Relaxed structures: Mg3Ni4P4

One point defect at a time was put into Mg3Ni4P4: Mg vacancy (6-fold site); Ni-on-Mg antisite (6-fold site); B interstitial. The perfect cell has 33 atoms. Its lattice was held, and the atoms relaxed.

Mg3Ni4P4 (C2/m), relaxed in r2SCAN:
{"group": "C2/m", "cell": {"a": 7.341, "b": 12.212, "c": 3.757, "beta": 120.78}, "sites": [["Mg", "2a", 0, 0, 0], ["Mg", "4h", 0, 0.3758, 0.5], ["Ni", "8j", 0.199, 0.1747, 0.6991], ["P", "4g", 0, 0.2227, 0], ["P", "4i", 0.1908, 0.5, 0.1909]]}

Mg3Ni4P4 (C2/m), relaxed in PBEsol:
{"group": "C2/m", "cell": {"a": 7.316, "b": 12.175, "c": 3.745, "beta": 120.79}, "sites": [["Mg", "2a", 0, 0, 0], ["Mg", "4h", 0, 0.3757, 0.5], ["Ni", "8j", 0.199, 0.1748, 0.6991], ["P", "4g", 0, 0.222, 0], ["P", "4i", 0.1907, 0.5, 0.191]]}

Mg3Ni4P4 (started in C2/m), relaxed in r2SCAN+rVV10:
{"group": "Immm", "cell": {"a": 3.746, "b": 6.293, "c": 12.184}, "sites": [["Mg", "2a", 0, 0, 0], ["Mg", "4j", 0, 0.5, 0.1241], ["Ni", "8l", 0, 0.3011, 0.3252], ["P", "4h", 0, 0.1909, 0.5], ["P", "4i", 0, 0, 0.2226]]}

A neutral Mg vacancy (6-fold site) in Mg3Ni4P4 (C2/m), 33-atom cell, relaxed in r2SCAN:
{"group": "C2/m", "cell": {"a": 7.341, "b": 12.212, "c": 9.809, "beta": 99.23}, "sites": [["Mg", "4h", 0, 0.1229, 0.5], ["Mg", "4i", 0.1696, 0.5, 0.6714], ["Mg", "8j", 0.1692, 0.377, 0.1633], ["Ni", "8j", 0.0335, 0.1765, 0.2331], ["Ni", "8j", 0.1321, 0.3247, 0.433], ["Ni", "8j", 0.1985, 0.3237, 0.8996], ["P", "4g", 0, 0.2178, 0], ["P", "4i", 0.0428, 0, 0.7344], ["P", "4i", 0.1305, 0.5, 0.9405], ["P", "4i", 0.2075, 0.5, 0.3978], ["P", "8j", 0.1672, 0.2768, 0.6667]]}

A neutral Mg vacancy (6-fold site) in Mg3Ni4P4 (C2/m), 33-atom cell, relaxed in PBEsol:
{"group": "C2/m", "cell": {"a": 7.316, "b": 12.175, "c": 9.777, "beta": 99.22}, "sites": [["Mg", "4h", 0, 0.1228, 0.5], ["Mg", "4i", 0.1695, 0.5, 0.671], ["Mg", "8j", 0.1673, 0.3765, 0.1635], ["Ni", "8j", 0.0337, 0.1762, 0.2332], ["Ni", "8j", 0.1321, 0.3246, 0.4331], ["Ni", "8j", 0.1987, 0.3236, 0.8995], ["P", "4g", 0, 0.216, 0], ["P", "4i", 0.0432, 0, 0.7357], ["P", "4i", 0.1321, 0.5, 0.9411], ["P", "4i", 0.2076, 0.5, 0.3976], ["P", "8j", 0.1671, 0.2773, 0.6667]]}

A neutral Mg vacancy (6-fold site) in Mg3Ni4P4 (C2/m), 33-atom cell, relaxed in r2SCAN+rVV10:
{"group": "C2/m", "cell": {"a": 7.324, "b": 12.184, "c": 9.785, "beta": 99.26}, "sites": [["Mg", "4h", 0, 0.1228, 0.5], ["Mg", "4i", 0.1695, 0.5, 0.6713], ["Mg", "8j", 0.1688, 0.3769, 0.1633], ["Ni", "8j", 0.0336, 0.1765, 0.2331], ["Ni", "8j", 0.1321, 0.3246, 0.4331], ["Ni", "8j", 0.1986, 0.3236, 0.8995], ["P", "4g", 0, 0.2173, 0], ["P", "4i", 0.0427, 0, 0.735], ["P", "4i", 0.1312, 0.5, 0.9407], ["P", "4i", 0.2076, 0.5, 0.3978], ["P", "8j", 0.1672, 0.2769, 0.6667]]}

A neutral Ni-on-Mg antisite (6-fold site) in Mg3Ni4P4 (C2/m), 33-atom cell, relaxed in r2SCAN:
33
Lattice="-1.8783 -3.1533 -6.1061 1.8783 3.1533 -6.1061 7.5131 -6.3066 0" pbc="T T T"
Mg 3.753 -3.125 -10.67
Ni 5.624 -5.014 -10.008
Ni 1.899 -1.222 -10.034
P 7.489 -6.281 -9.537
P 1.878 -3.102 -8.799
P 5.614 -3.108 -8.791
Ni 7.434 -4.4 -8.256
Ni 3.748 -4.38 -8.211
Ni -0.015 -1.851 -8.242
Ni 3.758 -1.868 -8.198
Mg 5.628 -6.322 -7.572
Mg 1.847 -0.09 -7.633
Ni 1.859 2.265 -6.74
P 3.783 -7.502 -6.063
P 3.724 -5.084 -6.074
P 7.545 -5.04 -6.058
Mg 1.864 -3.096 -6.068
Mg 5.625 -3.117 -6.066
P -0.044 -1.136 -6.077
P 3.742 -1.117 -6.069
P 3.711 1.309 -6.077
Mg 5.62 -6.324 -4.569
Mg 1.857 0.07 -4.569
Ni 3.749 -4.37 -3.942
Ni 7.457 -4.397 -3.89
Ni -0.007 -1.864 -3.934
Ni 3.745 -1.855 -3.937
P 1.879 -3.124 -3.361
P 5.618 -3.117 -3.344
P 7.492 -6.29 -2.652
Ni 1.925 -1.224 -2.161
Ni 5.599 -5.023 -2.107
Mg 3.747 -3.127 -1.468

A neutral Ni-on-Mg antisite (6-fold site) in Mg3Ni4P4 (C2/m), 33-atom cell, relaxed in PBEsol:
33
Lattice="-1.8724 -3.1428 -6.0876 1.8724 3.1428 -6.0876 7.4894 -6.2855 0" pbc="T T T"
Mg 3.742 -3.119 -10.639
Ni 5.6 -5.002 -9.98
Ni 1.888 -1.22 -10.001
P 7.469 -6.264 -9.538
P 1.87 -3.1 -8.767
P 5.597 -3.104 -8.757
Ni 3.735 -4.369 -8.187
Ni 7.424 -4.392 -8.236
Ni -0.012 -1.852 -8.212
Ni 3.741 -1.864 -8.172
Mg 5.614 -6.291 -7.558
Mg 1.834 -0.053 -7.608
Ni 1.846 2.342 -6.659
P 3.712 -5.081 -6.057
Mg 1.866 -3.085 -6.055
P -0.053 -1.145 -6.063
P 3.727 -1.106 -6.054
P 3.697 1.311 -6.06
P 3.791 -7.503 -6.045
P 7.517 -5.022 -6.047
Mg 5.596 -3.108 -6.049
Mg 5.605 -6.29 -4.553
Mg 1.847 0.062 -4.554
Ni 3.732 -4.36 -3.93
Ni 7.444 -4.382 -3.885
Ni -0.003 -1.859 -3.927
Ni 3.736 -1.855 -3.932
P 1.87 -3.117 -3.356
P 5.601 -3.116 -3.342
P 7.472 -6.272 -2.631
Ni 5.591 -5.017 -2.098
Ni 1.906 -1.225 -2.149
Mg 3.738 -3.122 -1.465

A neutral Ni-on-Mg antisite (6-fold site) in Mg3Ni4P4 (C2/m), 33-atom cell, relaxed in r2SCAN+rVV10:
33
Lattice="-1.8732 -3.1465 -6.0919 1.8732 3.1465 -6.0919 7.4928 -6.2929 0" pbc="T T T"
Mg 3.743 -3.119 -10.646
Ni 5.607 -5.005 -9.985
Ni 1.891 -1.22 -10.01
P 7.47 -6.268 -9.521
P 1.872 -3.098 -8.778
P 5.599 -3.103 -8.769
Ni 3.737 -4.372 -8.192
Ni 7.418 -4.392 -8.239
Ni 3.746 -1.865 -8.179
Ni -0.014 -1.85 -8.222
Mg 5.613 -6.306 -7.556
Mg 1.84 -0.075 -7.614
Ni 1.852 2.29 -6.704
P 3.714 -5.076 -6.06
Mg 1.861 -3.089 -6.056
Mg 5.607 -3.111 -6.052
P -0.046 -1.139 -6.064
P 3.731 -1.114 -6.056
P 3.702 1.307 -6.063
P 3.778 -7.494 -6.05
P 7.522 -5.029 -6.046
Mg 5.605 -6.308 -4.559
Mg 1.851 0.067 -4.559
Ni 3.737 -4.361 -3.932
Ni 7.441 -4.388 -3.883
Ni -0.006 -1.861 -3.926
Ni 3.736 -1.853 -3.93
P 1.873 -3.118 -3.354
P 5.603 -3.113 -3.338
P 7.473 -6.277 -2.644
Ni 1.916 -1.223 -2.154
Ni 5.588 -5.016 -2.102
Mg 3.738 -3.122 -1.465

A neutral B interstitial in Mg3Ni4P4 (C2/m), 33-atom cell, relaxed in r2SCAN:
34
Lattice="-1.8783 -3.1533 -6.1061 1.8783 3.1533 -6.1061 7.5131 -6.3066 0" pbc="T T T"
Mg 3.674 -3.142 -10.724
Ni 5.537 -5.034 -10.104
Ni 2.062 -1.252 -9.921
P 7.46 -6.297 -9.72
P 5.607 -3.171 -8.857
P 1.879 -3.164 -8.81
Ni -0.018 -1.859 -8.459
Ni 7.459 -4.454 -8.359
Ni 3.75 -4.425 -8.245
Ni 3.774 -1.909 -8.212
Mg 5.629 -6.365 -7.662
Mg 1.833 -0.003 -7.582
Mg 8.864 -3.176 -6.422
P 7.4 -5.18 -6.17
P -0.132 -1.499 -6.157
P 3.652 -7.454 -6.127
P 3.727 -5.105 -6.113
Mg 5.584 -3.181 -6.126
Mg 1.96 -3.143 -6.095
P 3.77 -1.234 -6.088
P 3.582 1.538 -6.091
B -0.663 -3.129 -5.115
Mg 1.876 0.031 -4.679
Mg 5.616 -6.369 -4.64
Ni 3.741 -4.426 -3.971
Ni 7.39 -4.39 -4.05
Ni 0.188 -1.87 -3.859
Ni 3.76 -1.911 -3.945
P 5.596 -3.149 -3.38
P 1.96 -3.154 -3.303
P 7.516 -6.254 -2.803
Ni 5.577 -5.047 -2.169
Ni 1.922 -1.228 -2.195
Mg 3.701 -3.111 -1.45

A neutral B interstitial in Mg3Ni4P4 (C2/m), 33-atom cell, relaxed in PBEsol:
34
Lattice="-1.8724 -3.1428 -6.0876 1.8724 3.1428 -6.0876 7.4894 -6.2855 0" pbc="T T T"
Mg 3.674 -3.119 -10.685
Ni 5.519 -5.018 -10.076
Ni 2.053 -1.252 -9.897
P 7.432 -6.278 -9.702
P 1.873 -3.151 -8.772
P 5.592 -3.158 -8.82
Ni -0.016 -1.85 -8.432
Ni 7.433 -4.447 -8.326
Ni 3.74 -4.404 -8.221
Ni 3.765 -1.896 -8.179
Mg 5.607 -6.35 -7.646
Mg 1.821 -0.008 -7.566
Mg 8.818 -3.177 -6.385
P -0.131 -1.504 -6.153
P 3.638 -7.424 -6.109
P 7.37 -5.187 -6.147
P 3.729 -5.082 -6.096
Mg 5.572 -3.164 -6.104
Mg 1.965 -3.13 -6.068
P 3.763 -1.199 -6.069
P 3.582 1.512 -6.08
B -0.656 -3.123 -5.112
Mg 1.861 0.027 -4.661
Mg 5.597 -6.36 -4.62
Ni 3.734 -4.407 -3.961
Ni 7.364 -4.38 -4.042
Ni 3.747 -1.898 -3.944
Ni 0.177 -1.864 -3.843
P 5.577 -3.136 -3.378
P 1.953 -3.141 -3.305
P 7.49 -6.235 -2.778
Ni 5.561 -5.034 -2.161
Ni 1.912 -1.221 -2.186
Mg 3.696 -3.085 -1.454

A neutral B interstitial in Mg3Ni4P4 (C2/m), 33-atom cell, relaxed in r2SCAN+rVV10:
34
Lattice="-1.8732 -3.1465 -6.0919 1.8732 3.1465 -6.0919 7.4928 -6.2929 0" pbc="T T T"
Mg 3.666 -3.133 -10.698
Ni 5.522 -5.024 -10.081
Ni 2.055 -1.25 -9.899
P 7.441 -6.284 -9.7
P 1.874 -3.157 -8.786
P 5.593 -3.164 -8.835
Ni -0.017 -1.854 -8.437
Ni 7.44 -4.445 -8.338
Ni 3.741 -4.414 -8.227
Ni 3.765 -1.905 -8.192
Mg 5.613 -6.352 -7.646
Mg 1.827 -0.005 -7.565
Mg 8.837 -3.17 -6.404
P 7.379 -5.171 -6.155
P 3.642 -7.437 -6.113
P 3.719 -5.093 -6.1
Mg 5.571 -3.173 -6.111
Mg 1.954 -3.137 -6.079
P -0.13 -1.492 -6.146
P 3.759 -1.228 -6.074
P 3.575 1.527 -6.079
B -0.659 -3.123 -5.109
Mg 1.869 0.029 -4.667
Mg 5.6 -6.357 -4.628
Ni 3.732 -4.416 -3.962
Ni 7.37 -4.381 -4.041
Ni 3.749 -1.905 -3.938
Ni 0.185 -1.866 -3.848
P 5.581 -3.142 -3.374
P 1.954 -3.147 -3.297
P 7.495 -6.241 -2.792
Ni 5.561 -5.037 -2.164
Ni 1.916 -1.225 -2.19
Mg 3.692 -3.1 -1.448
